Relaxed structures: CuInSe2

Biaxial strain was applied to CuInSe2 in the (010) plane. Positive strain is tensile. Indices refer to the conventional cell of the ordered crystal (Pmn21). The atoms and the rest of the lattice relaxed, so that the only stress is the imposed one.

CuInSe2 (Pmn21), -2% biaxial strain in the (010) plane, relaxed in PBE (VASP):
{"group": "Pmn2_1", "cell": {"a": 4.108, "b": 8.516, "c": 5.726}, "sites": [["Cu", "2a", 0, 0.1071, 0.1127], ["In", "2a", 0, 0.6465, 0.1463], ["Se", "2a", 0, 0.3575, 0.3445], ["Se", "2a", 0, 0.8968, 0.3964]]}

CuInSe2 (Pmn21), -1% biaxial strain in the (010) plane, relaxed in PBE (VASP):
{"group": "Pmn2_1", "cell": {"a": 4.15, "b": 8.439, "c": 5.784}, "sites": [["Cu", "2a", 0, 0.1068, 0.1102], ["In", "2a", 0, 0.6465, 0.1448], ["Se", "2a", 0, 0.3569, 0.3475], ["Se", "2a", 0, 0.897, 0.3974]]}

CuInSe2 (Pmn21), +1% biaxial strain in the (010) plane, relaxed in PBE (VASP):
{"group": "Pmn2_1", "cell": {"a": 4.234, "b": 8.301, "c": 5.901}, "sites": [["Cu", "2a", 0, 0.1057, 0.1063], ["In", "2a", 0, 0.6463, 0.1418], ["Se", "2a", 0, 0.3557, 0.3527], ["Se", "2a", 0, 0.8972, 0.3991]]}

CuInSe2 (Pmn21), +2% biaxial strain in the (010) plane, relaxed in PBE (VASP):
{"group": "Pmn2_1", "cell": {"a": 4.276, "b": 8.239, "c": 5.959}, "sites": [["Cu", "2a", 0, 0.1052, 0.1045], ["In", "2a", 0, 0.6462, 0.1406], ["Se", "2a", 0, 0.3551, 0.3552], ["Se", "2a", 0, 0.8973, 0.3997]]}

CuInSe2 (Pmn21), +2% biaxial strain in the (010) plane, other dimensions held, relaxed in PBE (VASP):
{"group": "Pmn2_1", "cell": {"a": 4.276, "b": 8.369, "c": 5.959}, "sites": [["Cu", "2a", 0, 0.1049, 0.1059], ["In", "2a", 0, 0.6458, 0.1419], ["Se", "2a", 0, 0.356, 0.3544], ["Se", "2a", 0, 0.8965, 0.3978]]}
